Relaxed structures: Hf4PtS8Se2

In a sheet of Hf4PtS8Se2, a fraction x of the Se atoms was replaced by Te. Every composition used one cell of 15 atoms with 2 of these sites, and the atoms and the in-plane lattice relaxed.

A sheet of Hf4PtS8Se2, relaxed in PBE:
15
Lattice="15.6097 -0.0008 0 -0.4303 3.6405 0 0 0 16.2228" pbc="T T F"
Se 0.839 1.945 6.344
S 4.3 0.508 6.482
S 10.117 1.196 6.723
S 6.831 2.653 6.72
S 13.052 3.388 6.67
Hf 3.037 2.205 7.909
Hf 0.052 0.006 8.012
Pt 6.161 0.728 8.052
Hf 12.236 1.446 8.101
Hf 8.888 2.896 8.206
S 2.201 0.26 9.356
S 5.069 2.445 9.396
S 8.033 0.949 9.616
S 11.015 3.148 9.587
Se 14.426 1.705 9.662

A sheet of Hf4PtS8TeSe, relaxed in PBE:
15
Lattice="15.6813 -0.0022 0 -0.4326 3.66 0 0 0 16.3632" pbc="T T F"
Te 0.867 1.958 6.214
S 4.359 0.515 6.711
S 13.064 3.4 6.856
S 10.127 1.197 6.96
S 6.88 2.669 6.968
Hf 3.087 2.22 8.117
Hf 0.019 0.002 8.175
Pt 6.205 0.733 8.286
Hf 12.266 1.45 8.283
Hf 8.929 2.911 8.468
S 2.179 0.258 9.496
S 5.098 2.458 9.619
Se 14.499 1.714 9.799
S 11.083 3.165 9.795
S 8.078 0.955 9.866

A sheet of Hf4PtS8Te2, relaxed in PBE:
15
Lattice="15.8075 0.0334 0 -0.4277 3.6192 0 0 0 16.3933" pbc="T T F"
Te 0.877 1.939 6.216
S 4.388 0.519 6.674
S 10.239 1.21 6.916
S 6.925 2.653 6.922
S 13.218 3.397 6.925
Hf 3.153 2.207 8.129
Hf 0.055 0.007 8.196
Pt 6.242 0.738 8.249
Hf 12.337 1.458 8.306
Hf 9.003 2.899 8.409
S 2.228 0.263 9.5
S 5.16 2.445 9.616
S 8.13 0.961 9.808
S 11.105 3.147 9.801
Te 14.599 1.725 10.178
